Relaxed structures: Pd4Cu3As

In Pd4Cu3As, one As atom in 4 was replaced by P, Ga or Ge. All runs used one cell of 32 atoms, in which the atoms and the lattice relaxed.

Pd4Cu3As (I4/mmm), relaxed in HSE06:
{"group": "I4/mmm", "cell": {"a": 4.39, "c": 11.427}, "sites": [["As", "2b", 0, 0, 0.5], ["Cu", "2a", 0, 0, 0], ["Cu", "4e", 0, 0, 0.247], ["Pd", "8g", 0, 0.5, 0.1224]]}

P substituting for As in Pd4Cu3As (I4/mmm), 1 in 4, relaxed in r2SCAN:
{"group": "I4/mmm", "cell": {"a": 6.195, "c": 22.629}, "sites": [["As", "2a", 0, 0, 0], ["As", "4d", 0, 0.5, 0.25], ["Cu", "4c", 0, 0.5, 0], ["Cu", "4e", 0, 0, 0.1211], ["Cu", "4e", 0, 0, 0.2534], ["Cu", "4e", 0, 0, 0.3693], ["Cu", "8g", 0, 0.5, 0.1223], ["P", "2b", 0, 0, 0.5], ["Pd", "16m", 0.2385, 0.2385, 0.439], ["Pd", "16m", 0.2437, 0.2437, 0.1878]]}

P substituting for As in Pd4Cu3As (I4/mmm), 1 in 4, relaxed in PBEsol:
{"group": "I4/mmm", "cell": {"a": 6.153, "c": 22.49}, "sites": [["As", "2a", 0, 0, 0], ["As", "4d", 0, 0.5, 0.25], ["Cu", "4c", 0, 0.5, 0], ["Cu", "4e", 0, 0, 0.1208], ["Cu", "4e", 0, 0, 0.2536], ["Cu", "4e", 0, 0, 0.369], ["Cu", "8g", 0, 0.5, 0.1223], ["P", "2b", 0, 0, 0.5], ["Pd", "16m", 0.2381, 0.2381, 0.439], ["Pd", "16m", 0.2431, 0.2431, 0.1878]]}

P substituting for As in Pd4Cu3As (I4/mmm), 1 in 4, relaxed in HSE06:
{"group": "I4/mmm", "cell": {"a": 6.187, "c": 22.848}, "sites": [["As", "2a", 0, 0, 0], ["As", "4d", 0, 0.5, 0.25], ["Cu", "4c", 0, 0.5, 0], ["Cu", "4e", 0, 0, 0.1216], ["Cu", "4e", 0, 0, 0.2526], ["Cu", "4e", 0, 0, 0.3705], ["Cu", "8g", 0, 0.5, 0.1229], ["P", "2b", 0, 0, 0.5], ["Pd", "16m", 0.2395, 0.2395, 0.4398], ["Pd", "16m", 0.2452, 0.2452, 0.1885]]}

Ga substituting for As in Pd4Cu3As (I4/mmm), 1 in 4, relaxed in r2SCAN:
{"group": "I4/mmm", "cell": {"a": 6.163, "c": 22.911}, "sites": [["As", "2a", 0, 0, 0], ["As", "4d", 0, 0.5, 0.25], ["Cu", "4c", 0, 0.5, 0], ["Cu", "4e", 0, 0, 0.129], ["Cu", "4e", 0, 0, 0.2483], ["Cu", "4e", 0, 0, 0.3761], ["Cu", "8g", 0, 0.5, 0.123], ["Ga", "2b", 0, 0, 0.5], ["Pd", "16m", 0.2469, 0.2469, 0.3118], ["Pd", "16m", 0.248, 0.248, 0.0621]]}

Ga substituting for As in Pd4Cu3As (I4/mmm), 1 in 4, relaxed in PBEsol:
{"group": "I4/mmm", "cell": {"a": 6.128, "c": 22.738}, "sites": [["As", "2a", 0, 0, 0], ["As", "4d", 0, 0.5, 0.25], ["Cu", "4c", 0, 0.5, 0], ["Cu", "4e", 0, 0, 0.1293], ["Cu", "4e", 0, 0, 0.2482], ["Cu", "4e", 0, 0, 0.3761], ["Cu", "8g", 0, 0.5, 0.123], ["Ga", "2b", 0, 0, 0.5], ["Pd", "16m", 0.2466, 0.2466, 0.3118], ["Pd", "16m", 0.2473, 0.2473, 0.0621]]}

Ga substituting for As in Pd4Cu3As (I4/mmm), 1 in 4, relaxed in HSE06:
{"group": "I4/mmm", "cell": {"a": 6.161, "c": 23.142}, "sites": [["As", "2a", 0, 0, 0], ["As", "4d", 0, 0.5, 0.25], ["Cu", "4c", 0, 0.5, 0], ["Cu", "4e", 0, 0, 0.1288], ["Cu", "4e", 0, 0, 0.2486], ["Cu", "4e", 0, 0, 0.3762], ["Cu", "8g", 0, 0.5, 0.1237], ["Ga", "2b", 0, 0, 0.5], ["Pd", "16m", 0.2466, 0.2466, 0.0616], ["Pd", "16m", 0.2473, 0.2473, 0.311]]}

Ge substituting for As in Pd4Cu3As (I4/mmm), 1 in 4, relaxed in r2SCAN:
{"group": "I4/mmm", "cell": {"a": 6.184, "c": 22.788}, "sites": [["As", "2a", 0, 0, 0], ["As", "4d", 0, 0.5, 0.25], ["Cu", "4c", 0, 0.5, 0], ["Cu", "4e", 0, 0, 0.1274], ["Cu", "4e", 0, 0, 0.2496], ["Cu", "4e", 0, 0, 0.3739], ["Cu", "8g", 0, 0.5, 0.123], ["Ge", "2b", 0, 0, 0.5], ["Pd", "16m", 0.2491, 0.2491, 0.4382], ["Pd", "16m", 0.2493, 0.2493, 0.3119]]}

Ge substituting for As in Pd4Cu3As (I4/mmm), 1 in 4, relaxed in PBEsol:
{"group": "I4/mmm", "cell": {"a": 6.148, "c": 22.632}, "sites": [["As", "2a", 0, 0, 0], ["As", "4d", 0, 0.5, 0.25], ["Cu", "4c", 0, 0.5, 0], ["Cu", "4e", 0, 0, 0.1276], ["Cu", "4e", 0, 0, 0.2496], ["Cu", "4e", 0, 0, 0.3739], ["Cu", "8g", 0, 0.5, 0.123], ["Ge", "2b", 0, 0, 0.5], ["Pd", "16m", 0.2492, 0.2492, 0.3118], ["Pd", "16m", 0.2496, 0.2496, 0.4381]]}

Ge substituting for As in Pd4Cu3As (I4/mmm), 1 in 4, relaxed in HSE06:
{"group": "I4/mmm", "cell": {"a": 6.177, "c": 23.027}, "sites": [["As", "2a", 0, 0, 0], ["As", "4d", 0, 0.5, 0.25], ["Cu", "4c", 0, 0.5, 0], ["Cu", "4e", 0, 0, 0.1273], ["Cu", "4e", 0, 0, 0.2495], ["Cu", "4e", 0, 0, 0.3744], ["Cu", "8g", 0, 0.5, 0.1237], ["Ge", "2b", 0, 0, 0.5], ["Pd", "16m", 0.2491, 0.2491, 0.3111], ["Pd", "16m", 0.25, 0.25, 0.0613]]}
